Orthorhombic Fe2GaB2 from first principles

This crystal was derived from Fe2AlB2 (Cmmm) by replacing Al by Ga.

Method
Structure relaxed by PBE in the program GPAW. Also run on that structure: r2SCAN (VASP) and all-electron LDA (VWN) (FLEUR). Relaxed separately: the machine-learned potential MACE-MPA-0.

Computing times, on virtual CPUs of a shared server
Method | k-points | One run
PBE (GPAW) | 14×13×13 | 2.1 min on 8 CPUs
LDA (VWN) (FLEUR) | 14×13×13 | not given
r2SCAN (VASP) | 14×13×13 | not given
MACE-MPA-0 | n/a | under 1 s on 1 CPU
One run is the wall time to compute the 5-atom cell from scratch, at fixed geometry with those k-points, plus any analysis of its bands, orbitals and charges, which differs between methods.

The density of states is a broadened average over interpolated bands, and can be 20% or more from the value at the Fermi level itself. Bulk Fe2GaB2 was computed with parallel spins. At its relaxed geometry under PBE, the lower of two antiparallel starts ends about 20 meV per magnetic atom higher, and no other order was tried.

Structure
data_Fe2GaB2
_symmetry_space_group_name_H-M 'Cmmm'
_symmetry_Int_Tables_number 65
_cell_length_a 2.94
_cell_length_b 11.074
_cell_length_c 2.889
_cell_angle_alpha 90
_cell_angle_beta 90
_cell_angle_gamma 90
loop_
_atom_site_label
_atom_site_fract_x
_atom_site_fract_y
_atom_site_fract_z
B1 0 0.2082 0
Ga1 0 0 0
Fe1 0 0.3523 0.5

Properties
Property | Method and value
Formation energy (eV/atom) | PBE gives −0.223, MACE-MPA-0 gives −0.263
Spin moment per atom (μB) | PBE gives 0.55, r2SCAN gives 0.61, LDA (VWN) gives 0.49
Volume per atom (Å³) | PBE gives 9.41, MACE-MPA-0 gives 8.98
Bulk modulus (GPa) | MACE-MPA-0 gives 180
Density of states at E_F (states/eV per atom) | PBE gives 0.35, r2SCAN gives 0.20, LDA (VWN) gives 0.54

It has no band gap in PBE, and the states at the Fermi level are mainly Fe d.

Stability
At 0 K, MACE-MPA-0 finds no imaginary vibration in a supercell of 20 atoms.